Relaxed structures: IrTe2

Films of IrTe2 were cut with (001), (100) or (110) faces. Each has the bulk's composition, and bare surfaces. The in-plane lattice was held at the bulk's, and all atoms relaxed.

IrTe2 (C2/m), relaxed in PBE (VASP):
{"group": "C2/m", "cell": {"a": 20.157, "b": 4.063, "c": 5.418, "beta": 90.36}, "sites": [["Ir", "2c", 0, 0, 0.5], ["Ir", "4i", 0.1594, 0.5, 0.9973], ["Te", "4i", 0.0442, 0.5, 0.2227], ["Te", "4i", 0.1213, 0, 0.7132], ["Te", "4i", 0.2191, 0, 0.2377]]}

IrTe2 (C2/m), relaxed in optB88-vdW (SIESTA):
{"group": "C2/m", "cell": {"a": 20.376, "b": 4.081, "c": 5.533, "beta": 90.23}, "sites": [["Ir", "2c", 0, 0, 0.5], ["Ir", "4i", 0.1593, 0.5, 0.9951], ["Te", "4i", 0.0442, 0.5, 0.22], ["Te", "4i", 0.1215, 0, 0.7103], ["Te", "4i", 0.2187, 0, 0.2408]]}

The (001) surface of IrTe2 (C2/m), 9.0 Å film, relaxed in PBE (VASP):
15
Lattice="4.0627 0 0 -2.0314 10.0788 0 0 0 20.9948" pbc="T T F"
Te 2.031 5.542 6.58
Te 0 9.055 6.67
Ir 2.031 3.245 7.892
Ir 0 6.783 7.94
Te 2.031 0.797 8.909
Te 0 4.264 9.003
Te 2.031 7.587 9.402
Ir 2.031 10.027 10.497
Te 0 2.388 11.593
Te 2.031 5.712 11.992
Te 0 9.178 12.086
Ir 2.031 3.193 13.055
Ir 0 6.731 13.103
Te 2.031 0.921 14.325
Te 0 4.433 14.415

The (001) surface of IrTe2 (C2/m), 9.0 Å film, relaxed in optB88-vdW (SIESTA):
15
Lattice="4.0814 0 0 -2.0407 10.1888 0 0 0 20.9948" pbc="T T F"
Te 2.041 5.612 6.47
Te 0 9.167 6.578
Ir 2.041 3.294 7.842
Ir 0 6.877 7.885
Te 2.041 0.817 8.873
Te 0 4.324 9.001
Te 2.041 7.664 9.394
Ir 2.041 10.137 10.497
Te 0 2.421 11.601
Te 2.041 5.761 11.993
Te 0 9.268 12.122
Ir 2.041 3.207 13.11
Ir 0 6.79 13.153
Te 2.041 0.917 14.417
Te 0 4.473 14.525

The (100) surface of IrTe2 (C2/m), 10.1 Å film, relaxed in PBE (VASP):
9
Lattice="4.0627 0 0 0 5.4181 0 0 0 21.8343" pbc="T T F"
Te 2.031 1.312 6.654
Ir 0 0.063 7.805
Te 2.031 3.892 8.41
Te 0 1.262 10.061
Ir 2.031 2.773 10.917
Te 0 4.284 11.773
Te 2.031 1.654 13.424
Ir 0 0.065 14.03
Te 2.031 4.234 15.181

The (100) surface of IrTe2 (C2/m), 10.1 Å film, relaxed in optB88-vdW (SIESTA):
9
Lattice="4.0814 0 0 0 5.5327 0 0 0 21.8343" pbc="T T F"
Te 2.041 1.35 6.572
Ir 0 0.065 7.758
Te 2.041 3.962 8.38
Te 0 1.276 10.045
Ir 2.041 2.832 10.917
Te 0 4.387 11.789
Te 2.041 1.701 13.454
Ir 0 0.066 14.077
Te 2.041 4.313 15.262

The (110) surface of IrTe2 (C2/m), 9.3 Å film, relaxed in PBE (VASP):
21
Lattice="5.4181 0.0004 0 -0.0632 10.2813 0 0 0 21.931" pbc="T T F"
Te 3.679 3.168 6.635
Te 1.424 8.872 7.305
Ir 2.663 0.888 7.355
Te 4.014 6.716 7.95
Ir 5.171 4.359 8.469
Te 1.12 2.173 8.895
Te 4.249 0.315 9.209
Ir -0.021 8.31 9.561
Te 1.231 5.937 10.034
Te 3.777 4.035 10.603
Ir 2.709 1.606 10.965
Te 1.579 9.457 11.328
Te 4.125 7.556 11.897
Ir 5.376 5.183 12.37
Te 1.17 2.896 12.722
Te 4.298 1.039 13.036
Ir 0.184 9.134 13.462
Te 1.341 6.776 13.981
Ir 2.756 2.323 14.576
Te 3.931 4.621 14.626
Te 1.739 0.043 15.296

The (110) surface of IrTe2 (C2/m), 9.3 Å film, relaxed in optB88-vdW (SIESTA):
21
Lattice="5.5327 0.0067 0 -0.0525 10.391 0 0 0 21.931" pbc="T T F"
Te 3.727 3.228 6.613
Te 1.462 8.978 7.267
Ir 2.703 0.916 7.367
Te 4.075 6.826 7.913
Ir 5.264 4.431 8.457
Te 1.122 2.222 8.9
Te 4.351 0.334 9.205
Ir -0.018 8.4 9.549
Te 1.275 6.008 10.019
Te 3.849 4.095 10.619
Ir 2.768 1.626 10.965
Te 1.635 9.549 11.312
Te 4.209 7.635 11.912
Ir 5.502 5.243 12.382
Te 1.186 2.918 12.726
Te 4.415 1.03 13.031
Ir 0.22 9.212 13.474
Te 1.409 6.817 14.018
Ir 2.834 2.337 14.564
Te 4.022 4.665 14.664
Te 1.81 0.024 15.318
